Relaxed structures: CaIrSn3

Films of CaIrSn3 with (100) faces were cut to different thicknesses. Each has the bulk's composition, and bare surfaces. Indices refer to the conventional cell of the ordered crystal (I4mm). The in-plane lattice was held at the bulk's, and all atoms relaxed.

CaIrSn3 (I4mm), relaxed in PBEsol:
{"group": "I4mm", "cell": {"a": 4.745, "c": 10.987}, "sites": [["Ca", "2a", 0, 0, 0.9995], ["Ir", "2a", 0, 0, 0.6503], ["Sn", "2a", 0, 0, 0.4216], ["Sn", "4b", 0, 0.5, 0.2489]]}

CaIrSn3 (I4mm), relaxed in r2SCAN+SOC:
{"group": "I4mm", "cell": {"a": 4.775, "c": 11.027}, "sites": [["Ca", "2a", 0, 0, 0.998], ["Ir", "2a", 0, 0, 0.6513], ["Sn", "2a", 0, 0, 0.4226], ["Sn", "4b", 0, 0.5, 0.2486]]}

The (100) surface of CaIrSn3 (I4mm), 4.7 Å film, relaxed in r2SCAN:
10
Lattice="4.767 0 0 0 11.0595 0 0 0 15.3728" pbc="T T F"
Sn 0 2.559 5.666
Sn 2.383 0.617 6.16
Ca 2.383 5.784 6.894
Sn 0 8.464 6.967
Ir 2.383 9.46 7.476
Ir 0 3.93 7.897
Sn 2.383 2.934 8.406
Ca 0 0.254 8.478
Sn 0 6.147 9.213
Sn 2.383 8.088 9.707

The (100) surface of CaIrSn3 (I4mm), 4.7 Å film, relaxed in PBEsol:
10
Lattice="4.7455 0 0 0 10.9867 0 0 0 15.3728" pbc="T T F"
Sn 0 2.532 5.649
Sn 2.373 0.613 6.153
Ca 2.373 5.76 6.929
Sn 0 8.394 7.035
Ir 2.373 9.406 7.506
Ir 0 3.913 7.867
Sn 2.373 2.901 8.337
Ca 0 0.267 8.444
Sn 0 6.107 9.22
Sn 2.373 8.026 9.724

The (100) surface of CaIrSn3 (I4mm), 4.7 Å film, relaxed in r2SCAN+SOC:
10
Lattice="4.7752 0 0 0 11.0277 0 0 0 15.3728" pbc="T T F"
Sn 0 2.554 5.679
Sn 2.388 0.613 6.146
Ca 2.388 5.777 6.905
Sn 0 8.441 6.954
Ir 2.388 9.421 7.455
Ir 0 3.908 7.918
Sn 2.388 2.927 8.419
Ca 0 0.263 8.468
Sn 0 6.127 9.227
Sn 2.388 8.067 9.694

The (100) surface of CaIrSn3 (I4mm), 7.1 Å film, relaxed in r2SCAN (doubtful: the cells may differ in a second way, such as a distortion that only some of them made, so their differences needn't come from the stated change):
15
Lattice="4.767 0 0 0 11.0595 0 0 0 17.7455" pbc="T T F"
Sn 0 8.58 6.177
Sn 2.383 0.928 6.311
Sn 0 2.822 6.385
Ir 2.383 9.465 6.662
Ca 2.383 5.397 6.916
Sn 2.383 2.518 8.873
Ir 0 3.774 8.873
Sn 0 6.371 8.873
Sn 2.383 8.207 8.873
Ca 0 10.928 8.873
Ca 2.383 5.397 10.829
Ir 2.383 9.465 11.083
Sn 2.383 0.928 11.434
Sn 0 2.822 11.36
Sn 0 8.58 11.568

The (100) surface of CaIrSn3 (I4mm), 7.1 Å film, relaxed in PBEsol (doubtful: the cells may differ in a second way, such as a distortion that only some of them made, so their differences needn't come from the stated change):
15
Lattice="4.7455 0 0 0 10.9867 0 0 0 17.7455" pbc="T T F"
Sn 0 8.474 6.241
Sn 2.373 0.941 6.318
Sn 0 2.81 6.402
Ir 2.373 9.411 6.666
Ca 2.373 5.341 6.961
Sn 2.373 2.503 8.873
Ir 0 3.77 8.873
Sn 0 6.363 8.873
Sn 2.373 8.163 8.873
Ca 0 10.86 8.873
Ca 2.373 5.341 10.785
Ir 2.373 9.411 11.08
Sn 0 2.81 11.344
Sn 2.373 0.941 11.428
Sn 0 8.474 11.504

The (100) surface of CaIrSn3 (I4mm), 7.1 Å film, relaxed in r2SCAN+SOC (doubtful: the cells may differ in a second way, such as a distortion that only some of them made, so their differences needn't come from the stated change):
15
Lattice="4.7752 0 0 0 11.0277 0 0 0 17.7455" pbc="T T F"
Sn 0 8.57 6.153
Sn 2.388 0.906 6.324
Sn 0 2.809 6.389
Ir 2.388 9.41 6.645
Ca 2.388 5.41 6.906
Sn 2.388 2.52 8.873
Ir 0 3.766 8.873
Sn 0 6.355 8.873
Sn 2.388 8.187 8.873
Ca 0 10.895 8.873
Ca 2.388 5.41 10.839
Ir 2.388 9.41 11.101
Sn 2.388 0.906 11.421
Sn 0 2.809 11.356
Sn 0 8.57 11.593

The (100) surface of CaIrSn3 (I4mm), 9.5 Å film, relaxed in r2SCAN:
20
Lattice="4.767 0 0 0 11.0595 0 0 0 20.1183" pbc="T T F"
Sn 0 2.684 6.123
Sn 2.383 0.73 6.15
Sn 0 8.395 6.533
Ir 2.383 9.37 6.913
Ca 2.383 5.781 7.111
Sn 2.383 2.704 8.473
Ir 0 3.893 8.479
Ca 0 11.032 8.646
Sn 0 6.381 9.224
Sn 2.383 8.327 9.257
Sn 2.383 0.851 10.894
Sn 0 2.798 10.861
Ca 2.383 5.502 11.472
Sn 0 8.233 11.646
Ir 2.383 9.423 11.64
Ca 0 0.251 13.008
Ir 0 3.841 13.205
Sn 2.383 2.865 13.585
Sn 0 6.26 13.968
Sn 2.383 8.214 13.995

The (100) surface of CaIrSn3 (I4mm), 9.5 Å film, relaxed in PBEsol:
20
Lattice="4.7455 0 0 0 10.9867 0 0 0 20.1183" pbc="T T F"
Sn 0 2.649 6.109
Sn 2.373 0.717 6.156
Sn 0 8.306 6.613
Ir 2.373 9.303 6.957
Ca 2.373 5.753 7.161
Sn 2.373 2.694 8.448
Ir 0 3.891 8.438
Ca 0 10.957 8.644
Sn 0 6.354 9.253
Sn 2.373 8.282 9.307
Sn 0 2.789 10.811
Sn 2.373 0.86 10.865
Ca 2.373 5.464 11.474
Sn 0 8.188 11.671
Ir 2.373 9.384 11.681
Ca 0 0.26 12.957
Ir 0 3.81 13.162
Sn 2.373 2.812 13.506
Sn 0 6.21 13.963
Sn 2.373 8.142 14.009

The (100) surface of CaIrSn3 (I4mm), 9.5 Å film, relaxed in r2SCAN+SOC:
20
Lattice="4.7752 0 0 0 11.0277 0 0 0 20.1183" pbc="T T F"
Sn 0 2.678 6.108
Sn 2.388 0.725 6.153
Sn 0 8.387 6.512
Ir 2.388 9.328 6.906
Ca 2.388 5.768 7.104
Sn 2.388 2.695 8.471
Ir 0 3.875 8.472
Ca 0 11.008 8.644
Sn 0 6.359 9.218
Sn 2.388 8.304 9.26
Sn 2.388 0.845 10.901
Sn 0 2.79 10.859
Ca 2.388 5.494 11.475
Sn 0 8.209 11.647
Ir 2.388 9.389 11.646
Ca 0 0.254 13.015
Ir 0 3.814 13.212
Sn 2.388 2.873 13.606
Sn 0 6.239 13.965
Sn 2.388 8.191 14.01
